Relaxed structures: Pt9AuCu2

In Pt9AuCu2, one Au atom in 4 was replaced by Zn or In. All runs used one cell of 48 atoms, in which the atoms and the lattice relaxed.

Pt9AuCu2 (P4/mmm), relaxed in optPBE-vdW (VASP):
{"group": "P4/mmm", "cell": {"a": 3.953, "c": 11.884}, "sites": [["Au", "1c", 0.5, 0.5, 0], ["Cu", "2h", 0.5, 0.5, 0.3368], ["Pt", "1a", 0, 0, 0], ["Pt", "2e", 0, 0.5, 0.5], ["Pt", "2g", 0, 0, 0.338], ["Pt", "4i", 0, 0.5, 0.1757]]}

Pt9AuCu2 (P4/mmm), relaxed in HSE06 (our DFT code):
{"group": "P4/mmm", "cell": {"a": 3.899, "c": 11.683}, "sites": [["Au", "1c", 0.5, 0.5, 0], ["Cu", "2h", 0.5, 0.5, 0.3366], ["Pt", "1a", 0, 0, 0], ["Pt", "2e", 0, 0.5, 0.5], ["Pt", "2g", 0, 0, 0.3382], ["Pt", "4i", 0, 0.5, 0.1755]]}

Zn substituting for Au in Pt9AuCu2 (P4/mmm), 1 in 4, relaxed in r2SCAN (our DFT code):
{"group": "I4/mmm", "cell": {"a": 7.784, "c": 23.441}, "sites": [["Au", "2a", 0, 0, 0], ["Au", "4c", 0, 0.5, 0], ["Cu", "4e", 0, 0, 0.1679], ["Cu", "4e", 0, 0, 0.3316], ["Cu", "8g", 0, 0.5, 0.1681], ["Pt", "8h", 0.2443, 0.2443, 0.5], ["Pt", "16m", 0.2495, 0.2495, 0.3314], ["Pt", "16n", 0, 0.2472, 0.4132], ["Pt", "16n", 0, 0.25, 0.2499], ["Pt", "16n", 0, 0.2506, 0.0874], ["Zn", "2b", 0, 0, 0.5]]}

Zn substituting for Au in Pt9AuCu2 (P4/mmm), 1 in 4, relaxed in PBEsol (our DFT code):
{"group": "I4/mmm", "cell": {"a": 7.741, "c": 23.292}, "sites": [["Au", "2a", 0, 0, 0], ["Au", "4c", 0, 0.5, 0], ["Cu", "4e", 0, 0, 0.1679], ["Cu", "4e", 0, 0, 0.3315], ["Cu", "8g", 0, 0.5, 0.1681], ["Pt", "8h", 0.2449, 0.2449, 0.5], ["Pt", "16m", 0.2495, 0.2495, 0.3315], ["Pt", "16n", 0, 0.2473, 0.4133], ["Pt", "16n", 0, 0.25, 0.2499], ["Pt", "16n", 0, 0.2506, 0.0872], ["Zn", "2b", 0, 0, 0.5]]}

Zn substituting for Au in Pt9AuCu2 (P4/mmm), 1 in 4, relaxed in optPBE-vdW (VASP):
{"group": "I4/mmm", "cell": {"a": 7.888, "c": 23.753}, "sites": [["Au", "2b", 0, 0, 0.5], ["Au", "4c", 0, 0.5, 0], ["Cu", "4e", 0, 0, 0.1685], ["Cu", "4e", 0, 0, 0.3321], ["Cu", "8g", 0, 0.5, 0.1681], ["Pt", "8h", 0.2445, 0.2445, 0], ["Pt", "16m", 0.2495, 0.2495, 0.1686], ["Pt", "16n", 0, 0.2473, 0.0868], ["Pt", "16n", 0, 0.25, 0.2501], ["Pt", "16n", 0, 0.2505, 0.4126], ["Zn", "2a", 0, 0, 0]]}

Zn substituting for Au in Pt9AuCu2 (P4/mmm), 1 in 4, relaxed in HSE06 (our DFT code):
{"group": "I4/mmm", "cell": {"a": 7.778, "c": 23.366}, "sites": [["Au", "2a", 0, 0, 0], ["Au", "4c", 0, 0.5, 0], ["Cu", "4e", 0, 0, 0.1678], ["Cu", "4e", 0, 0, 0.3315], ["Cu", "8g", 0, 0.5, 0.1681], ["Pt", "8h", 0.2446, 0.2446, 0.5], ["Pt", "16m", 0.2494, 0.2494, 0.3313], ["Pt", "16n", 0, 0.2472, 0.4132], ["Pt", "16n", 0, 0.25, 0.2498], ["Pt", "16n", 0, 0.2507, 0.0873], ["Zn", "2b", 0, 0, 0.5]]}

In substituting for Au in Pt9AuCu2 (P4/mmm), 1 in 4, relaxed in r2SCAN (our DFT code):
{"group": "I4/mmm", "cell": {"a": 7.803, "c": 23.506}, "sites": [["Au", "2a", 0, 0, 0], ["Au", "4c", 0, 0.5, 0], ["Cu", "4e", 0, 0, 0.1684], ["Cu", "4e", 0, 0, 0.3316], ["Cu", "8g", 0, 0.5, 0.1689], ["In", "2b", 0, 0, 0.5], ["Pt", "8h", 0.249, 0.249, 0.5], ["Pt", "16m", 0.2499, 0.2499, 0.1692], ["Pt", "16n", 0, 0.2498, 0.0881], ["Pt", "16n", 0, 0.2499, 0.25], ["Pt", "16n", 0, 0.2505, 0.4118]]}

In substituting for Au in Pt9AuCu2 (P4/mmm), 1 in 4, relaxed in PBEsol (our DFT code):
{"group": "I4/mmm", "cell": {"a": 7.76, "c": 23.354}, "sites": [["Au", "2b", 0, 0, 0.5], ["Au", "4c", 0, 0.5, 0], ["Cu", "4e", 0, 0, 0.1684], ["Cu", "4e", 0, 0, 0.3316], ["Cu", "8g", 0, 0.5, 0.1689], ["In", "2a", 0, 0, 0], ["Pt", "8h", 0.2494, 0.2494, 0], ["Pt", "16m", 0.2499, 0.2499, 0.331], ["Pt", "16n", 0, 0.2498, 0.4122], ["Pt", "16n", 0, 0.2499, 0.25], ["Pt", "16n", 0, 0.2507, 0.088]]}

In substituting for Au in Pt9AuCu2 (P4/mmm), 1 in 4, relaxed in optPBE-vdW (VASP):
{"group": "I4/mmm", "cell": {"a": 7.907, "c": 23.818}, "sites": [["Au", "2b", 0, 0, 0.5], ["Au", "4c", 0, 0.5, 0], ["Cu", "4e", 0, 0, 0.1684], ["Cu", "4e", 0, 0, 0.3315], ["Cu", "8g", 0, 0.5, 0.1689], ["In", "2a", 0, 0, 0], ["Pt", "8h", 0.2491, 0.2491, 0], ["Pt", "16m", 0.2499, 0.2499, 0.3309], ["Pt", "16n", 0, 0.2497, 0.412], ["Pt", "16n", 0, 0.2499, 0.25], ["Pt", "16n", 0, 0.2505, 0.0881]]}

In substituting for Au in Pt9AuCu2 (P4/mmm), 1 in 4, relaxed in HSE06 (our DFT code):
{"group": "I4/mmm", "cell": {"a": 7.794, "c": 23.446}, "sites": [["Au", "2a", 0, 0, 0], ["Au", "4c", 0, 0.5, 0], ["Cu", "4e", 0, 0, 0.1684], ["Cu", "4e", 0, 0, 0.3316], ["Cu", "8g", 0, 0.5, 0.1687], ["In", "2b", 0, 0, 0.5], ["Pt", "8h", 0.2489, 0.2489, 0.5], ["Pt", "16m", 0.2499, 0.2499, 0.1693], ["Pt", "16n", 0, 0.2497, 0.088], ["Pt", "16n", 0, 0.2499, 0.25], ["Pt", "16n", 0, 0.2505, 0.4119]]}
